WTiCGe (R3m)

WTiCGe was derived from WTiCSi (R3m; itself made from WTiC2 by substitution) by replacing Si by Ge.

The DFT code relaxed the cell in PBE, with the DFT code's soft PAW datasets, plane waves to 420 eV, Gaussian smearing of 0.1 eV. A copy was also relaxed with the machine-learned potential PET-MAD-S 1.6 and r2SCAN.

Computing times, on virtual CPUs of a shared Intel Xeon (Granite Rapids) server
Method | k-points | One run
PBE | 13×13×13 | 82 s on 1 CPU
r2SCAN | 13×13×13 | 90 s on 1 CPU
PET-MAD-S 1.6 | n/a | under 1 s on 1 CPU
One run is the wall time to compute the 4-atom cell from scratch, at fixed geometry with those k-points, plus any analysis of its bands, orbitals and charges, which differs between methods.

A machine-learned potential finds that this structure, once disturbed, distorts and gains at least 58 meV per atom. The density of states is a broadened average over interpolated bands, and can be 20% or more from the value at the Fermi level itself. The formation energy's elemental references include diamond-cubic C. The Fermi velocity is from interpolated bands, which at times puts it 10 to 20% too low.

The crystal is trigonal (R3m). Its primitive cell in POSCAR format:
WTiCGe
1.0
3.107 0 0
-1.5535 -2.6908 0
0 1.7938 -6.527
C Ge Ti W
1 1 1 1
Direct
0.7502 0.5003 0.2505
0.2514 0.5027 0.7541
0.4731 0.9461 0.4192
0.0254 0.0508 0.0763

At 0 K, PET-MAD-S 1.6 finds no imaginary vibration in a supercell of 16 atoms.

Formation energy (eV/atom): PBE gives −0.372, PET-MAD-S 1.6 gives −0.432, r2SCAN gives −0.371
Volume per atom (Å³): PBE gives 13.64, PET-MAD-S 1.6 gives 13.36, r2SCAN gives 13.46
Bulk modulus (GPa): PET-MAD-S 1.6 gives 146
Density of states at E_F (states/eV per atom): PBE gives 0.63, r2SCAN gives 0.57
Mean Fermi velocity (10⁵ m/s): PBE gives 4.3, r2SCAN gives 4.4

It has no band gap in PBE, and the states at the Fermi level are mainly Ti d and W d.